Relaxed structures: LaNiSi2

Films of LaNiSi2 with (001) faces were cut to different thicknesses. Each has the bulk's composition, and bare surfaces. Indices refer to the conventional cell of the ordered crystal (Cmcm). The in-plane lattice was held at the bulk's, and all atoms relaxed.

LaNiSi2 (Cmcm), relaxed in r2SCAN (VASP):
{"group": "Cmcm", "cell": {"a": 4.224, "b": 16.624, "c": 4.095}, "sites": [["La", "4c", 0, 0.1077, 0.75], ["Ni", "4c", 0, 0.3178, 0.75], ["Si", "4c", 0, 0.25, 0.25], ["Si", "4c", 0, 0.4592, 0.75]]}

LaNiSi2 (Cmcm), relaxed in PBEsol (Quantum ESPRESSO):
{"group": "Cmcm", "cell": {"a": 4.174, "b": 16.453, "c": 4.079}, "sites": [["La", "4c", 0, 0.1075, 0.25], ["Ni", "4c", 0, 0.318, 0.25], ["Si", "4c", 0, 0.2498, 0.75], ["Si", "4c", 0, 0.4591, 0.25]]}

The (001) surface of LaNiSi2 (Cmcm), 4.1 Å film, relaxed in r2SCAN (VASP):
8
Lattice="8.5748 -0.0051 0 -1.0378 4.0941 0 0 0 15.039" pbc="T T F"
La 5.769 3.641 6.36
Si 3.953 1.002 6.501
Si 0.173 2.222 6.624
Ni 2.358 2.776 6.656
Ni 5.179 1.313 8.383
Si 7.364 1.867 8.415
Si 3.585 3.087 8.538
La 1.768 0.448 8.679

The (001) surface of LaNiSi2 (Cmcm), 4.1 Å film, relaxed in PBEsol (Quantum ESPRESSO):
8
Lattice="8.4839 -0.0022 0 -1.0254 4.0455 0 0 0 15.039" pbc="T T F"
La 5.713 3.601 6.386
Si 3.92 0.994 6.48
Si 0.182 2.199 6.621
Ni 2.356 2.75 6.644
Ni 5.102 1.293 8.395
Si 7.277 1.844 8.418
Si 3.539 3.05 8.559
La 1.746 0.442 8.653

The (001) surface of LaNiSi2 (Cmcm), 6.1 Å film, relaxed in r2SCAN (VASP):
12
Lattice="8.5748 -0.0051 0 -1.0378 4.0941 0 0 0 17.0779" pbc="T T F"
La 5.817 3.653 6.384
Si 3.998 1.013 6.542
Si 0.072 2.197 6.515
Ni 2.408 2.789 6.641
La 1.691 0.429 8.539
Ni 5.195 1.317 8.539
Si 7.432 1.884 8.539
Si 3.622 3.097 8.539
Ni 2.408 2.789 10.437
Si 3.998 1.013 10.536
Si 0.072 2.197 10.563
La 5.817 3.653 10.694

The (001) surface of LaNiSi2 (Cmcm), 6.1 Å film, relaxed in PBEsol (Quantum ESPRESSO):
12
Lattice="8.4839 -0.0022 0 -1.0254 4.0455 0 0 0 17.0779" pbc="T T F"
La 5.766 3.614 6.416
Si 3.95 1.001 6.544
Si 0.083 2.174 6.508
Ni 2.377 2.755 6.632
La 1.678 0.425 8.539
Ni 5.129 1.3 8.539
Si 7.351 1.863 8.539
Si 3.576 3.059 8.539
Ni 2.377 2.755 10.446
Si 3.95 1.001 10.534
Si 0.083 2.174 10.57
La 5.766 3.614 10.661

The (001) surface of LaNiSi2 (Cmcm), 8.2 Å film, relaxed in r2SCAN (VASP):
16
Lattice="8.5748 -0.0051 0 -1.0378 4.0941 0 0 0 19.1169" pbc="T T F"
La 5.754 3.637 6.384
Si 4.011 1.017 6.499
Si 0.07 2.196 6.519
Ni 2.372 2.78 6.591
La 1.723 0.437 8.507
Si 7.407 1.878 8.498
Si 3.522 3.071 8.51
Ni 5.147 1.305 8.561
Si 4.015 1.018 10.607
Si 0.13 2.212 10.619
Ni 2.39 2.784 10.556
La 5.814 3.652 10.61
Ni 5.165 1.309 12.526
Si 7.467 1.893 12.598
Si 3.526 3.072 12.617
La 1.783 0.452 12.733

The (001) surface of LaNiSi2 (Cmcm), 8.2 Å film, relaxed in PBEsol (Quantum ESPRESSO):
16
Lattice="8.4839 -0.0022 0 -1.0254 4.0455 0 0 0 19.1169" pbc="T T F"
La 5.703 3.598 6.42
Si 3.962 1.004 6.51
Si 0.079 2.173 6.517
Ni 2.348 2.748 6.595
La 1.697 0.43 8.518
Si 7.329 1.858 8.505
Si 3.491 3.038 8.525
Ni 5.094 1.291 8.56
Si 3.968 1.006 10.592
Si 0.13 2.186 10.612
Ni 2.365 2.752 10.557
La 5.761 3.613 10.599
Ni 5.11 1.295 12.522
Si 7.38 1.871 12.6
Si 3.496 3.039 12.607
La 1.756 0.445 12.697
